Relaxed structures: PtNi2Si4

Hydrostatic pressure was applied to PtNi2Si4. The atoms and the lattice relaxed at each pressure.

PtNi2Si4 (R-3m), relaxed in BLYP (VASP):
{"group": "R-3m", "cell": {"a": 3.766, "c": 25.187}, "sites": [["Ni", "6c", 0, 0, 0.103], ["Pt", "3a", 0, 0, 0], ["Si", "6c", 0, 0, 0.1958], ["Si", "6c", 0, 0, 0.3893]]}

PtNi2Si4 (R-3m), relaxed in mBEEF (VASP):
{"group": "R-3m", "cell": {"a": 3.639, "c": 24.338}, "sites": [["Ni", "6c", 0, 0, 0.102], ["Pt", "3a", 0, 0, 0], ["Si", "6c", 0, 0, 0.1958], ["Si", "6c", 0, 0, 0.3898]]}

PtNi2Si4 (R-3m), relaxed in r2SCAN+rVV10 (our DFT code):
{"group": "R-3m", "cell": {"a": 3.66, "c": 24.392}, "sites": [["Ni", "6c", 0, 0, 0.1029], ["Pt", "3a", 0, 0, 0], ["Si", "6c", 0, 0, 0.1965], ["Si", "6c", 0, 0, 0.3915]]}

PtNi2Si4 (R-3m), relaxed in HSEsol (our DFT code):
{"group": "R-3m", "cell": {"a": 3.633, "c": 24.285}, "sites": [["Ni", "6c", 0, 0, 0.1029], ["Pt", "3a", 0, 0, 0], ["Si", "6c", 0, 0, 0.1965], ["Si", "6c", 0, 0, 0.3913]]}

PtNi2Si4 (R-3m), at 3 GPa, relaxed in r2SCAN (our DFT code):
{"group": "R-3m", "cell": {"a": 3.648, "c": 24.318}, "sites": [["Ni", "6c", 0, 0, 0.1029], ["Pt", "3a", 0, 0, 0], ["Si", "6c", 0, 0, 0.1966], ["Si", "6c", 0, 0, 0.3918]]}

PtNi2Si4 (R-3m), at 3 GPa, relaxed in PBEsol (our DFT code):
{"group": "R-3m", "cell": {"a": 3.64, "c": 24.299}, "sites": [["Ni", "6c", 0, 0, 0.1028], ["Pt", "3a", 0, 0, 0], ["Si", "6c", 0, 0, 0.1967], ["Si", "6c", 0, 0, 0.391]]}

PtNi2Si4 (R-3m), at 3 GPa, relaxed in BLYP (VASP):
{"group": "R-3m", "cell": {"a": 3.737, "c": 25.015}, "sites": [["Ni", "6c", 0, 0, 0.103], ["Pt", "3a", 0, 0, 0], ["Si", "6c", 0, 0, 0.196], ["Si", "6c", 0, 0, 0.3899]]}

PtNi2Si4 (R-3m), at 3 GPa, relaxed in r2SCAN+rVV10 (our DFT code):
{"group": "R-3m", "cell": {"a": 3.64, "c": 24.279}, "sites": [["Ni", "6c", 0, 0, 0.1029], ["Pt", "3a", 0, 0, 0], ["Si", "6c", 0, 0, 0.1966], ["Si", "6c", 0, 0, 0.3917]]}

PtNi2Si4 (R-3m), at 3 GPa, relaxed in HSE06 (our DFT code):
{"group": "R-3m", "cell": {"a": 3.635, "c": 24.34}, "sites": [["Ni", "6c", 0, 0, 0.1029], ["Pt", "3a", 0, 0, 0], ["Si", "6c", 0, 0, 0.1964], ["Si", "6c", 0, 0, 0.3914]]}

PtNi2Si4 (R-3m), at 3 GPa, relaxed in HSEsol (our DFT code):
{"group": "R-3m", "cell": {"a": 3.614, "c": 24.174}, "sites": [["Ni", "6c", 0, 0, 0.1029], ["Pt", "3a", 0, 0, 0], ["Si", "6c", 0, 0, 0.1966], ["Si", "6c", 0, 0, 0.3915]]}

PtNi2Si4 (R-3m), at 6 GPa, relaxed in r2SCAN (our DFT code):
{"group": "R-3m", "cell": {"a": 3.629, "c": 24.212}, "sites": [["Ni", "6c", 0, 0, 0.103], ["Pt", "3a", 0, 0, 0], ["Si", "6c", 0, 0, 0.1966], ["Si", "6c", 0, 0, 0.3919]]}

PtNi2Si4 (R-3m), at 6 GPa, relaxed in PBEsol (our DFT code):
{"group": "R-3m", "cell": {"a": 3.621, "c": 24.194}, "sites": [["Ni", "6c", 0, 0, 0.1028], ["Pt", "3a", 0, 0, 0], ["Si", "6c", 0, 0, 0.1967], ["Si", "6c", 0, 0, 0.3912]]}

PtNi2Si4 (R-3m), at 6 GPa, relaxed in BLYP (VASP):
{"group": "R-3m", "cell": {"a": 3.711, "c": 24.864}, "sites": [["Ni", "6c", 0, 0, 0.103], ["Pt", "3a", 0, 0, 0], ["Si", "6c", 0, 0, 0.1961], ["Si", "6c", 0, 0, 0.3903]]}

PtNi2Si4 (R-3m), at 6 GPa, relaxed in r2SCAN+rVV10 (our DFT code):
{"group": "R-3m", "cell": {"a": 3.622, "c": 24.174}, "sites": [["Ni", "6c", 0, 0, 0.1029], ["Pt", "3a", 0, 0, 0], ["Si", "6c", 0, 0, 0.1966], ["Si", "6c", 0, 0, 0.3919]]}

PtNi2Si4 (R-3m), at 6 GPa, relaxed in HSE06 (our DFT code):
{"group": "R-3m", "cell": {"a": 3.616, "c": 24.234}, "sites": [["Ni", "6c", 0, 0, 0.1029], ["Pt", "3a", 0, 0, 0], ["Si", "6c", 0, 0, 0.1965], ["Si", "6c", 0, 0, 0.3916]]}

PtNi2Si4 (R-3m), at 6 GPa, relaxed in HSEsol (our DFT code):
{"group": "R-3m", "cell": {"a": 3.597, "c": 24.074}, "sites": [["Ni", "6c", 0, 0, 0.1029], ["Pt", "3a", 0, 0, 0], ["Si", "6c", 0, 0, 0.1966], ["Si", "6c", 0, 0, 0.3917]]}

PtNi2Si4 (R-3m), at 9 GPa, relaxed in r2SCAN (our DFT code):
{"group": "R-3m", "cell": {"a": 3.611, "c": 24.112}, "sites": [["Ni", "6c", 0, 0, 0.103], ["Pt", "3a", 0, 0, 0], ["Si", "6c", 0, 0, 0.1967], ["Si", "6c", 0, 0, 0.3921]]}

PtNi2Si4 (R-3m), at 9 GPa, relaxed in PBEsol (our DFT code):
{"group": "R-3m", "cell": {"a": 3.603, "c": 24.096}, "sites": [["Ni", "6c", 0, 0, 0.1028], ["Pt", "3a", 0, 0, 0], ["Si", "6c", 0, 0, 0.1967], ["Si", "6c", 0, 0, 0.3914]]}

PtNi2Si4 (R-3m), at 9 GPa, relaxed in BLYP (VASP):
{"group": "R-3m", "cell": {"a": 3.687, "c": 24.729}, "sites": [["Ni", "6c", 0, 0, 0.103], ["Pt", "3a", 0, 0, 0], ["Si", "6c", 0, 0, 0.1962], ["Si", "6c", 0, 0, 0.3906]]}

PtNi2Si4 (R-3m), at 9 GPa, relaxed in mBEEF (VASP):
{"group": "R-3m", "cell": {"a": 3.583, "c": 24.016}, "sites": [["Ni", "6c", 0, 0, 0.1021], ["Pt", "3a", 0, 0, 0], ["Si", "6c", 0, 0, 0.196], ["Si", "6c", 0, 0, 0.3906]]}

PtNi2Si4 (R-3m), at 9 GPa, relaxed in r2SCAN+rVV10 (our DFT code):
{"group": "R-3m", "cell": {"a": 3.604, "c": 24.077}, "sites": [["Ni", "6c", 0, 0, 0.1029], ["Pt", "3a", 0, 0, 0], ["Si", "6c", 0, 0, 0.1967], ["Si", "6c", 0, 0, 0.392]]}

PtNi2Si4 (R-3m), at 9 GPa, relaxed in HSE06 (our DFT code):
{"group": "R-3m", "cell": {"a": 3.599, "c": 24.135}, "sites": [["Ni", "6c", 0, 0, 0.1029], ["Pt", "3a", 0, 0, 0], ["Si", "6c", 0, 0, 0.1965], ["Si", "6c", 0, 0, 0.3917]]}

PtNi2Si4 (R-3m), at 9 GPa, relaxed in HSEsol (our DFT code):
{"group": "R-3m", "cell": {"a": 3.58, "c": 23.983}, "sites": [["Ni", "6c", 0, 0, 0.1029], ["Pt", "3a", 0, 0, 0], ["Si", "6c", 0, 0, 0.1966], ["Si", "6c", 0, 0, 0.3918]]}
